Relaxed structures: Fe3PtAl4

In Fe3PtAl4, a fraction x of the Pt atoms was replaced by Ir. Every composition used one cell of 16 atoms with 2 of these sites, and the atoms and the lattice relaxed.

Fe3PtAl4 (P4/mmm), spin-polarized, relaxed in PBEsol (VASP):
{"group": "P4/mmm", "cell": {"a": 4.085, "c": 5.796}, "sites": [["Al", "4i", 0, 0.5, 0.2355], ["Fe", "1a", 0, 0, 0], ["Fe", "1b", 0, 0, 0.5], ["Fe", "1c", 0.5, 0.5, 0], ["Pt", "1d", 0.5, 0.5, 0.5]]}

Fe3IrAl4 (P4/mmm), spin-polarized, relaxed in PBEsol (VASP):
{"group": "P4/mmm", "cell": {"a": 4.086, "c": 5.762}, "sites": [["Al", "4i", 0, 0.5, 0.2404], ["Fe", "1a", 0, 0, 0], ["Fe", "1b", 0, 0, 0.5], ["Fe", "1c", 0.5, 0.5, 0], ["Ir", "1d", 0.5, 0.5, 0.5]]}
